Relaxed structures: MgCu2SiTe3S

In MgCu2SiTe3S, every Mg atom was replaced by Ca or Zn. Each began in the structure of MgCu2SiTe3S, and the atoms and the lattice relaxed within its symmetry.

MgCu2SiTe3S (Pc), relaxed in r2SCAN (VASP):
{"group": "Pc", "cell": {"a": 6.813, "b": 7.105, "c": 10.693, "beta": 128.81}, "sites": [["Cu", "2a", 0.2131, 0.1847, 0.2484], ["Cu", "2a", 0.7662, 0.1332, 0.7523], ["Mg", "2a", 0.5455, 0.3268, 0.0196], ["S", "2a", 0.9035, 0.1697, 0.2726], ["Si", "2a", 0.9992, 0.3174, 0.4826], ["Te", "2a", 0.1103, 0.3393, 0.996], ["Te", "2a", 0.3647, 0.1415, 0.7285], ["Te", "2a", 0.6446, 0.3002, 0.4999]]}

MgCu2SiTe3S (Pc), relaxed in PBEsol+D3(BJ) (VASP):
{"group": "Pc", "cell": {"a": 6.672, "b": 6.952, "c": 10.527, "beta": 128.65}, "sites": [["Cu", "2a", 0.2091, 0.1896, 0.2466], ["Cu", "2a", 0.7644, 0.1337, 0.7521], ["Mg", "2a", 0.5524, 0.3237, 0.0206], ["S", "2a", 0.9053, 0.1659, 0.2733], ["Si", "2a", 0.9998, 0.3186, 0.4834], ["Te", "2a", 0.1112, 0.3345, 0.9947], ["Te", "2a", 0.365, 0.1379, 0.7298], ["Te", "2a", 0.6399, 0.2978, 0.4995]]}

CaCu2SiTe3S (Pc), relaxed in PBEsol (GPAW):
{"group": "Pc", "cell": {"a": 6.604, "b": 6.958, "c": 11.003, "beta": 125.03}, "sites": [["Ca", "2a", 0.6097, 0.298, 0.014], ["Cu", "2a", 0.2092, 0.2018, 0.2479], ["Cu", "2a", 0.766, 0.1513, 0.7637], ["S", "2a", 0.9157, 0.1552, 0.2893], ["Si", "2a", 0.9886, 0.3048, 0.4812], ["Te", "2a", 0.0977, 0.3412, 0.9981], ["Te", "2a", 0.3318, 0.1297, 0.7052], ["Te", "2a", 0.6284, 0.259, 0.5007]]}

CaCu2SiTe3S (Pc), relaxed in PBEsol+D3(BJ) (SIESTA):
{"group": "Pc", "cell": {"a": 6.455, "b": 6.817, "c": 10.851, "beta": 124.18}, "sites": [["Ca", "2a", 0.6233, 0.2925, 0.0113], ["Cu", "2a", 0.2045, 0.2183, 0.2476], ["Cu", "2a", 0.7671, 0.1558, 0.7688], ["S", "2a", 0.9069, 0.1548, 0.2863], ["Si", "2a", 0.9857, 0.3067, 0.4799], ["Te", "2a", 0.1149, 0.3397, 0.9982], ["Te", "2a", 0.3233, 0.1276, 0.7055], ["Te", "2a", 0.6215, 0.261, 0.5025]]}

ZnCu2SiTe3S (Pc), relaxed in r2SCAN (VASP):
{"group": "Pc", "cell": {"a": 6.763, "b": 7.072, "c": 10.495, "beta": 129.56}, "sites": [["Cu", "2a", 0.2141, 0.1806, 0.2505], ["Cu", "2a", 0.767, 0.129, 0.7521], ["S", "2a", 0.8897, 0.1759, 0.2618], ["Si", "2a", 0.0001, 0.3235, 0.4816], ["Te", "2a", 0.1242, 0.3351, 0.9978], ["Te", "2a", 0.3746, 0.1467, 0.7395], ["Te", "2a", 0.6452, 0.313, 0.5017], ["Zn", "2a", 0.5323, 0.3377, 0.0151]]}

ZnCu2SiTe3S (Pc), relaxed in PBEsol (GPAW):
{"group": "Pc", "cell": {"a": 6.709, "b": 7.007, "c": 10.429, "beta": 129.54}, "sites": [["Cu", "2a", 0.2151, 0.1814, 0.2515], ["Cu", "2a", 0.7681, 0.1301, 0.7536], ["S", "2a", 0.8875, 0.1739, 0.2587], ["Si", "2a", 0.9994, 0.3241, 0.4809], ["Te", "2a", 0.1256, 0.3318, 0.9986], ["Te", "2a", 0.3756, 0.1451, 0.74], ["Te", "2a", 0.6437, 0.3128, 0.5028], ["Zn", "2a", 0.532, 0.3359, 0.014]]}

ZnCu2SiTe3S (Pc), relaxed in PBEsol+D3(BJ) (VASP):
{"group": "Pc", "cell": {"a": 6.642, "b": 6.926, "c": 10.305, "beta": 129.62}, "sites": [["Cu", "2a", 0.2128, 0.1819, 0.2513], ["Cu", "2a", 0.7678, 0.1288, 0.7538], ["S", "2a", 0.8869, 0.1733, 0.2581], ["Si", "2a", 0.9995, 0.3244, 0.4806], ["Te", "2a", 0.1267, 0.3307, 0.9986], ["Te", "2a", 0.3765, 0.1442, 0.7406], ["Te", "2a", 0.6437, 0.3126, 0.5029], ["Zn", "2a", 0.5332, 0.3353, 0.0142]]}
